Relaxed structures: Ba2BiSb2

In Ba2BiSb2, every Ba atom was replaced by Ca, Sr, La or Eu. Each began in the structure of Ba2BiSb2, and the atoms and the lattice relaxed within its symmetry.

Ba2BiSb2 (Immm), relaxed in PBEsol (our DFT code):
{"group": "Immm", "cell": {"a": 4.748, "b": 7.508, "c": 9.953}, "sites": [["Ba", "4i", 0, 0, 0.2808], ["Bi", "2b", 0, 0.5, 0.5], ["Sb", "4g", 0, 0.2966, 0]]}

Ba2BiSb2 (Immm), relaxed in r2SCAN (our DFT code):
{"group": "Immm", "cell": {"a": 4.792, "b": 7.684, "c": 10.134}, "sites": [["Ba", "4i", 0, 0, 0.2791], ["Bi", "2b", 0, 0.5, 0.5], ["Sb", "4g", 0, 0.2986, 0]]}

Ba2BiSb2 (Immm), relaxed in HSE06 (our DFT code):
{"group": "Immm", "cell": {"a": 4.808, "b": 7.578, "c": 10.113}, "sites": [["Ba", "4i", 0, 0, 0.2805], ["Bi", "2b", 0, 0.5, 0.5], ["Sb", "4g", 0, 0.2978, 0]]}

Ba2BiSb2 (Immm), relaxed in optB88-vdW (CP2K):
{"group": "Immm", "cell": {"a": 4.854, "b": 7.87, "c": 10.12}, "sites": [["Ba", "4i", 0, 0, 0.2806], ["Bi", "2b", 0, 0.5, 0.5], ["Sb", "4g", 0, 0.2965, 0]]}

Ca2BiSb2 (Immm), relaxed in HSE06 (our DFT code):
{"group": "Immm", "cell": {"a": 4.356, "b": 7.728, "c": 9.037}, "sites": [["Bi", "2b", 0, 0.5, 0.5], ["Ca", "4i", 0, 0, 0.2796], ["Sb", "4g", 0, 0.3013, 0]]}

Ca2BiSb2 (Immm), relaxed in optB88-vdW (CP2K):
{"group": "Immm", "cell": {"a": 4.411, "b": 7.939, "c": 8.987}, "sites": [["Bi", "2b", 0, 0.5, 0.5], ["Ca", "4i", 0, 0, 0.2818], ["Sb", "4g", 0, 0.2998, 0]]}

Sr2BiSb2 (Immm), relaxed in PBEsol (our DFT code):
{"group": "Immm", "cell": {"a": 4.541, "b": 7.617, "c": 9.371}, "sites": [["Bi", "2b", 0, 0.5, 0.5], ["Sb", "4g", 0, 0.2985, 0], ["Sr", "4i", 0, 0, 0.28]]}

Sr2BiSb2 (Immm), relaxed in r2SCAN (our DFT code):
{"group": "Immm", "cell": {"a": 4.571, "b": 7.751, "c": 9.528}, "sites": [["Bi", "2b", 0, 0.5, 0.5], ["Sb", "4g", 0, 0.2995, 0], ["Sr", "4i", 0, 0, 0.2788]]}

Sr2BiSb2 (Immm), relaxed in HSE06 (our DFT code):
{"group": "Immm", "cell": {"a": 4.565, "b": 7.69, "c": 9.544}, "sites": [["Bi", "2b", 0, 0.5, 0.5], ["Sb", "4g", 0, 0.3001, 0], ["Sr", "4i", 0, 0, 0.2789]]}

La2BiSb2 (Immm), relaxed in r2SCAN (our DFT code):
{"group": "Immm", "cell": {"a": 4.508, "b": 8.192, "c": 8.72}, "sites": [["Bi", "2b", 0, 0.5, 0.5], ["La", "4i", 0, 0, 0.2752], ["Sb", "4g", 0, 0.2971, 0]]}

La2BiSb2 (Immm), relaxed in HSE06 (our DFT code):
{"group": "Immm", "cell": {"a": 4.488, "b": 8.108, "c": 8.699}, "sites": [["Bi", "2b", 0, 0.5, 0.5], ["La", "4i", 0, 0, 0.2753], ["Sb", "4g", 0, 0.296, 0]]}

Eu2BiSb2 (Immm), spin-polarized, relaxed in r2SCAN (our DFT code):
{"group": "Immm", "cell": {"a": 4.468, "b": 7.81, "c": 9.077}, "sites": [["Bi", "2b", 0, 0.5, 0.5], ["Eu", "4i", 0, 0, 0.279], ["Sb", "4g", 0, 0.2993, 0]]}

Eu2BiSb2 (Immm), spin-polarized, relaxed in HSE06 (our DFT code):
{"group": "Immm", "cell": {"a": 4.539, "b": 7.64, "c": 9.342}, "sites": [["Bi", "2b", 0, 0.5, 0.5], ["Eu", "4i", 0, 0, 0.2791], ["Sb", "4g", 0, 0.3005, 0]]}

Sr2BiSb2 (Immm), held on the lattice of Ba2BiSb2, relaxed in PBEsol (our DFT code):
{"group": "Immm", "cell": {"a": 4.748, "b": 7.508, "c": 9.953}, "sites": [["Bi", "2b", 0, 0.5, 0.5], ["Sb", "4g", 0, 0.2969, 0], ["Sr", "4i", 0, 0, 0.2814]]}

Sr2BiSb2 (Immm), held on the lattice of Ba2BiSb2, relaxed in r2SCAN (our DFT code):
{"group": "Immm", "cell": {"a": 4.792, "b": 7.684, "c": 10.134}, "sites": [["Bi", "2b", 0, 0.5, 0.5], ["Sb", "4g", 0, 0.2995, 0], ["Sr", "4i", 0, 0, 0.2792]]}

Sr2BiSb2 (Immm), held on the lattice of Ba2BiSb2, relaxed in HSE06 (our DFT code):
{"group": "Immm", "cell": {"a": 4.808, "b": 7.578, "c": 10.114}, "sites": [["Bi", "2b", 0, 0.5, 0.5], ["Sb", "4g", 0, 0.2975, 0], ["Sr", "4i", 0, 0, 0.2812]]}
